Relaxed structures: Cu2NiCo

In Cu2NiCo, every Co atom was replaced by In or Pt. Each began in the structure of Cu2NiCo, and the atoms and the lattice relaxed within its symmetry.

Cu2NiCo (P4/mmm), spin-polarized, relaxed in LDA (VASP):
{"group": "P4/mmm", "cell": {"a": 3.45, "c": 3.527}, "sites": [["Co", "1a", 0, 0, 0], ["Cu", "2e", 0, 0.5, 0.5], ["Ni", "1c", 0.5, 0.5, 0]]}

Cu2NiCo (P4/mmm), spin-polarized, relaxed in r2SCAN-L (VASP):
{"group": "P4/mmm", "cell": {"a": 3.499, "c": 3.71}, "sites": [["Co", "1a", 0, 0, 0], ["Cu", "2e", 0, 0.5, 0.5], ["Ni", "1c", 0.5, 0.5, 0]]}

Cu2NiIn (P4/mmm), relaxed in LDA (VASP):
{"group": "P4/mmm", "cell": {"a": 3.653, "c": 3.826}, "sites": [["Cu", "2e", 0, 0.5, 0.5], ["In", "1a", 0, 0, 0], ["Ni", "1c", 0.5, 0.5, 0]]}

Cu2NiPt (P4/mmm), held on the lattice of Cu2NiCo, spin-polarized, relaxed in r2SCAN (our DFT code):
{"group": "P4/mmm", "cell": {"a": 3.467, "c": 3.742}, "sites": [["Cu", "2e", 0, 0.5, 0.5], ["Ni", "1c", 0.5, 0.5, 0], ["Pt", "1a", 0, 0, 0]]}

Cu2NiPt (P4/mmm), held on the lattice of Cu2NiCo, spin-polarized, relaxed in PBEsol (our DFT code):
{"group": "P4/mmm", "cell": {"a": 3.483, "c": 3.588}, "sites": [["Cu", "2e", 0, 0.5, 0.5], ["Ni", "1c", 0.5, 0.5, 0], ["Pt", "1a", 0, 0, 0]]}

Cu2NiPt (P4/mmm), held on the lattice of Cu2NiCo, spin-polarized, relaxed in LDA (VASP):
{"group": "P4/mmm", "cell": {"a": 3.45, "c": 3.527}, "sites": [["Cu", "2e", 0, 0.5, 0.5], ["Ni", "1c", 0.5, 0.5, 0], ["Pt", "1a", 0, 0, 0]]}

Cu2NiPt (P4/mmm), held on the lattice of Cu2NiCo, spin-polarized, relaxed in r2SCAN-L (VASP):
{"group": "P4/mmm", "cell": {"a": 3.499, "c": 3.71}, "sites": [["Cu", "2e", 0, 0.5, 0.5], ["Ni", "1c", 0.5, 0.5, 0], ["Pt", "1a", 0, 0, 0]]}

Cu2NiPt (P4/mmm), held on the lattice of Cu2NiCo, spin-polarized, relaxed in HSE06 (our DFT code) (doubtful):
{"group": "P4/mmm", "cell": {"a": 3.508, "c": 3.918}, "sites": [["Cu", "2e", 0, 0.5, 0.5], ["Ni", "1c", 0.5, 0.5, 0], ["Pt", "1a", 0, 0, 0]]}
